Relaxed structures: Tb3Al

Films of Tb3Al with (111) faces were cut to different thicknesses. Each has the bulk's composition, and bare surfaces. The in-plane lattice was held at the bulk's, and all atoms relaxed.

Tb3Al (Pm-3m), spin-polarized, relaxed in PBE (VASP):
{"group": "Pm-3m", "cell": {"a": 4.74}, "sites": [["Al", "1a", 0, 0, 0], ["Tb", "3c", 0, 0.5, 0.5]]}

The (111) surface of Tb3Al (Pm-3m), 5.5 Å film, spin-polarized, relaxed in PBE (VASP):
8
Lattice="6.7031 0 0 -3.3516 5.8051 0 0 0 15.7359" pbc="T T F"
Tb 0 1.958 6.434
Tb -1.656 4.826 6.434
Tb 1.656 4.826 6.434
Al 3.352 1.935 6.791
Al 0 3.87 8.944
Tb 1.695 0.979 9.302
Tb 5.008 0.979 9.302
Tb 3.352 3.847 9.302
